LaRuCuB2 (I-4m2)

LaRuCuB2 was derived from LaRuCoB2 (I-4m2) by replacing Co by Cu.

r2SCAN: meta-GGA DFT (our DFT code), gave the structure
HSE06: hybrid DFT (our DFT code), relaxed for itself

Computing times, on virtual CPUs of a shared AMD EPYC server
Method | k-points | One run
r2SCAN (our DFT code) | 10×10×10 | 52 s on 1 CPU
mBEEF (VASP) | 10×10×10 | not given
r2SCAN+rVV10 (VASP) | 10×10×10 | not given
HSE06 (our DFT code) | 8×8×8 | 65 s on 4 CPUs
HSE12s (our DFT code) | 8×8×8 | 64 s on 4 CPUs
PBEsol+DMFT (w2dynamics) | 14×14×14 | not given
One run is the wall time to compute the 5-atom cell from scratch, at fixed geometry with those k-points, plus any analysis of its bands, orbitals and charges, which differs between methods. DMFT's k-points and times are for primitive cells, which can have fewer atoms, and one run covers its bands and all the iterations of its loop.

The plasma energy is the unscreened one, from the bands' slopes on the Fermi surface, which was sampled on a fine grid of its own, and not on the k-mesh. It is not the plasmon's energy, which is shifted by transitions between bands. Among metals that have been measured, Drude fits to optical data mostly come within 10% of such values for simple and noble metals. They are up to about 40% lower for transition metals and their compounds, and lower still for strongly correlated ones. The mean over directions is a root mean square. The resistivity is only the part that phonons cause in a perfect, ordered crystal, by the Boltzmann equation with harmonic phonons and no thermal expansion. In tests, half of 74 compounds measured 1.1 to 2 times r2SCAN's value, or 1.2 to 2.1 times PBEsol's, in part from their defects. A quarter measured more, carbides often several times as much, and a few about a third less than was computed. The mean over directions is the inverse of the mean conductivity, and is near a polycrystal's value. HSE06 tends to make a metal's bands too wide and its moments too large, so a GGA is often nearer to measurement.

data_LaRuCuB2
_symmetry_space_group_name_H-M 'I-4m2'
_symmetry_Int_Tables_number 119
_cell_length_a 3.64
_cell_length_b 3.64
_cell_length_c 11.065
_cell_angle_alpha 90
_cell_angle_beta 90
_cell_angle_gamma 90
loop_
_atom_site_label
_atom_site_fract_x
_atom_site_fract_y
_atom_site_fract_z
B1 0 0 0.3461
Cu1 0 0.5 0.25
Ru1 0.5 0 0.25
La1 0 0 0

Method | Formation energy (eV/atom) | Volume per atom (Å³) | Resistivity from phonons at 300 K (mean over directions), in μΩ cm | Drude plasma energy (mean over directions), in eV
r2SCAN | −0.314 | 14.66 | 26.8 | 4.06
HSE06 | −0.271 | 14.53 | n/a | n/a

It has no band gap in r2SCAN. It has none in HSE06 or HSE12s either. Dynamical mean-field theory (PBEsol+DMFT in w2dynamics; U = 4.7 eV and J = 0.62 eV on Ru d; no 4f states) describes the paramagnet at 600 K. Such results depend on U and J. The paramagnet is a Fermi liquid. It has a mass enhancement of 1.0 and no large unscreened d moment.

At 0 K, r2SCAN finds no imaginary vibration in a supercell of 320 atoms.